Crystal record: BaSrZn2SiGa (P3m1)

This crystal was modelled from BaSrZn2SiSn (P3m1) by replacing Sn by Ga.

Method
The DFT code relaxed the cell in r2SCAN, with the DFT code's soft PAW datasets, plane waves to 500 eV, Gaussian smearing of 0.1 eV. A copy was also relaxed with the hybrid HSE06.

Computing times, on virtual CPUs of a shared AMD EPYC server
Method | k-points | One run
r2SCAN | 9×9×4 | 50 s on 1 CPU
r2SCAN+SOC | 9×9×4 | 1.9 min on 1 CPU
HSE06 | 7×7×3 | 75 s on 2 CPUs
One run is the wall time to compute the 6-atom cell from scratch, at fixed geometry with those k-points, plus any analysis of its bands, orbitals and charges, which differs between methods.

In a related crystal, the Drude plasma energy (mean over directions) still moved with a finer grid through the Fermi surface. The plasma energy is the unscreened one, from the bands' slopes on the Fermi surface, which was sampled on a fine grid of its own, and not on the k-mesh. It is not the plasmon's energy, which is shifted by transitions between bands. Among metals that have been measured, Drude fits to optical data mostly come within 10% of such values for simple and noble metals. They are up to about 40% lower for transition metals and their compounds, and lower still for strongly correlated ones. The mean over directions is a root mean square, and can be far from the value in any one direction: here the values in the basal plane and along c differ by a factor of up to 5.8. In so anisotropic a metal, the value for the direction that conducts least is rough, and can be off twofold or more. The resistivity is only the part that phonons cause in a perfect, ordered crystal, by the Boltzmann equation with harmonic phonons and no thermal expansion. In tests, half of 74 compounds measured 1.1 to 2 times r2SCAN's value, or 1.2 to 2.1 times PBEsol's, in part from their defects. A quarter measured more, carbides often several times as much, and a few about a third less than was computed. The mean over directions is the inverse of the mean conductivity, and is near a polycrystal's value. HSE06 tends to make a metal's bands too wide and its moments too large, so a GGA is often nearer to measurement.

Structure
{"space_group": "P3m1 (No. 156)", "abc_angstrom": [4.332, 4.332, 9.686], "angles": [90, 90, 120], "sites": [["Si", "1c", 0.6667, 0.3333, 0.2464], ["Zn", "1b", 0.3333, 0.6667, 0.2525], ["Zn", "1c", 0.6667, 0.3333, 0.7268], ["Sr", "1a", 0, 0, 0.482], ["Ga", "1b", 0.3333, 0.6667, 0.7262], ["Ba", "1a", 0, 0, 0.9947]]}

Properties
Formation energy (eV/atom): r2SCAN gives −0.434, HSE06 gives −0.367
Volume per atom (Å³): r2SCAN gives 26.23, HSE06 gives 26.92
Resistivity from phonons at 300 K (mean over directions), in μΩ cm: r2SCAN gives 65.8
Drude plasma energy (mean over directions), in eV: r2SCAN gives 3.42

It has no band gap in r2SCAN. It has none in HSE06 either.

Stability
At 0 K, r2SCAN finds no imaginary vibration in a supercell of 108 atoms.